Relaxed structures: RuCo4Ni2

Films of RuCo4Ni2 with (100) faces were cut to different thicknesses. Each has the bulk's composition, and bare surfaces. The in-plane lattice was held at the bulk's, and all atoms relaxed.

RuCo4Ni2 (I4mm), spin-polarized, relaxed in PBEsol:
{"group": "I4mm", "cell": {"a": 2.505, "c": 24.187}, "sites": [["Co", "2a", 0, 0, 0.1404], ["Co", "2a", 0, 0, 0.5711], ["Co", "2a", 0, 0, 0.7098], ["Co", "2a", 0, 0, 0.861], ["Ni", "2a", 0, 0, 0.0015], ["Ni", "2a", 0, 0, 0.4305], ["Ru", "2a", 0, 0, 0.2856]]}

The (100) surface of RuCo4Ni2 (I4mm), 3.8 Å film, spin-polarized, relaxed in PBEsol:
21
Lattice="24.1869 0 0 0 2.5046 0 0 0 15.5046" pbc="T T F"
Ru 18.99 1.252 6.545
Co 1.633 1.252 6.636
Co 5.047 1.252 6.639
Co 8.82 1.252 6.635
Ni 12.228 1.252 6.584
Co 15.54 1.252 6.607
Ni 22.394 1.252 6.589
Co 3.335 0 7.752
Ru 6.944 0 7.752
Ni 10.527 0 7.752
Co 13.889 0 7.752
Co 17.203 0 7.752
Co 20.745 0 7.752
Ni 24.11 0 7.752
Co 1.633 1.252 8.869
Co 5.047 1.252 8.865
Co 8.82 1.252 8.87
Ni 12.228 1.252 8.92
Co 15.54 1.252 8.898
Ni 22.394 1.252 8.916
Ru 18.99 1.252 8.959

The (100) surface of RuCo4Ni2 (I4mm), 3.8 Å film, spin-polarized, relaxed in r2SCAN (doubtful):
21
Lattice="24.7164 0 0 0 2.5198 0 0 0 15.5046" pbc="T T F"
Ru 19.441 1.26 6.533
Co 1.687 1.26 6.639
Co 5.146 1.26 6.649
Co 9.003 1.26 6.644
Ni 12.445 1.26 6.579
Co 15.821 1.26 6.636
Ni 22.963 1.26 6.578
Co 3.408 0 7.752
Ru 7.084 0 7.752
Ni 10.735 0 7.752
Co 14.106 0 7.752
Co 17.558 0 7.752
Co 21.304 0 7.752
Ni 24.673 0 7.752
Co 1.687 1.26 8.865
Co 5.146 1.26 8.856
Co 9.003 1.26 8.86
Ni 12.445 1.26 8.926
Co 15.821 1.26 8.868
Ni 22.963 1.26 8.927
Ru 19.441 1.26 8.972

The (100) surface of RuCo4Ni2 (I4mm), 5.0 Å film, spin-polarized, relaxed in PBEsol:
28
Lattice="24.1869 0 0 0 2.5046 0 0 0 16.7568" pbc="T T F"
Ni 22.219 1.252 5.743
Co 2.038 1.252 5.845
Ni 0.048 0 6.222
Co 5.344 1.252 6.978
Ru 18.694 1.252 6.957
Ni 12.117 1.252 7.141
Co 14.621 1.252 7.144
Co 9.551 1.252 7.229
Co 20.926 0 7.29
Co 3.337 0 7.385
Ru 7.377 0 7.603
Co 16.684 0 7.617
Co 1.271 1.252 8.01
Ni 22.987 1.252 7.991
Co 13.364 0 8.747
Ni 10.893 0 8.766
Co 4.59 1.252 9.14
Ru 19.471 1.252 9.154
Co 15.431 1.252 9.372
Co 21.645 0 9.527
Co 8.832 1.252 9.467
Ni 0.024 0 9.616
Co 2.528 0 9.612
Ru 6.601 0 9.799
Co 17.437 0 9.779
Ni 12.142 1.252 10.535
Co 14.131 0 10.912
Ni 10.125 0 11.014

The (100) surface of RuCo4Ni2 (I4mm), 5.0 Å film, spin-polarized, relaxed in r2SCAN:
28
Lattice="24.7164 0 0 0 2.5198 0 0 0 16.7568" pbc="T T F"
Co 2.02 1.26 6.335
Ni 22.668 1.26 6.322
Co 9.94 1.26 6.595
Ni 12.426 1.26 6.601
Ni 24.698 0 6.728
Co 14.864 1.26 6.659
Ru 7.712 0 6.984
Co 16.895 0 7.168
Co 5.484 1.26 7.428
Ru 19.094 1.26 7.495
Co 3.417 0 7.839
Co 21.383 0 7.935
Ni 11.148 0 8.225
Co 13.624 0 8.274
Co 1.266 1.26 8.483
Ni 23.507 1.26 8.531
Co 9.025 1.26 8.822
Co 15.775 1.26 8.918
Ru 6.736 0 9.262
Co 17.843 0 9.329
Co 4.537 1.26 9.589
Ru 20.07 1.26 9.773
Ni 12.34 1.26 10.029
Co 2.506 0 10.098
Ni 0.067 0 10.156
Co 22.298 0 10.162
Ni 10.31 0 10.435
Co 14.378 0 10.421

The (100) surface of RuCo4Ni2 (I4mm), 6.3 Å film, spin-polarized, relaxed in PBEsol:
35
Lattice="24.1869 0 0 0 2.5046 0 0 0 18.0091" pbc="T T F"
Co 15.138 1.252 6.054
Ru 18.848 1.252 6.465
Ni 12.613 1.252 6.617
Co 1.624 1.252 6.723
Co 5.13 1.252 6.706
Co 8.97 1.252 6.722
Ni 22.152 1.252 6.673
Co 16.832 0 7.166
Ru 7.061 0 7.735
Ni 10.792 0 7.682
Ni 23.992 0 7.701
Co 3.366 0 7.762
Co 14.273 0 7.799
Co 20.467 0 7.819
Co 1.509 1.252 9.005
Co 5.091 1.252 9.005
Co 9.12 1.252 9.005
Ni 12.499 1.252 9.005
Co 15.966 1.252 9.005
Ru 18.489 1.252 9.005
Ni 22.269 1.252 9.005
Co 3.366 0 10.247
Co 14.273 0 10.21
Co 20.467 0 10.19
Ru 7.061 0 10.274
Ni 10.792 0 10.327
Ni 23.992 0 10.308
Co 16.832 0 10.843
Co 1.624 1.252 11.286
Co 5.13 1.252 11.303
Co 8.97 1.252 11.287
Ni 22.152 1.252 11.336
Ni 12.613 1.252 11.392
Ru 18.848 1.252 11.545
Co 15.138 1.252 11.956

The (100) surface of RuCo4Ni2 (I4mm), 6.3 Å film, spin-polarized, relaxed in r2SCAN:
35
Lattice="24.7164 0 0 0 2.5198 0 0 0 18.0091" pbc="T T F"
Co 15.466 1.26 6.062
Ru 19.277 1.26 6.482
Ni 12.853 1.26 6.617
Co 1.607 1.26 6.723
Co 5.207 1.26 6.731
Co 9.256 1.26 6.714
Ni 22.684 1.26 6.672
Co 17.198 0 7.163
Ru 7.243 0 7.725
Ni 11.046 0 7.703
Ni 24.513 0 7.704
Co 3.412 0 7.771
Co 14.538 0 7.784
Co 20.984 0 7.816
Co 1.548 1.26 9.005
Co 5.241 1.26 9.005
Co 9.264 1.26 9.005
Ni 12.765 1.26 9.005
Co 16.27 1.26 9.005
Ru 18.817 1.26 9.005
Ni 22.779 1.26 9.005
Co 3.412 0 10.238
Co 14.538 0 10.225
Co 20.984 0 10.193
Ru 7.243 0 10.284
Ni 11.046 0 10.306
Ni 24.513 0 10.305
Co 17.198 0 10.846
Co 1.607 1.26 11.286
Co 5.207 1.26 11.278
Co 9.256 1.26 11.295
Ni 22.684 1.26 11.337
Ni 12.853 1.26 11.392
Ru 19.277 1.26 11.527
Co 15.466 1.26 11.947
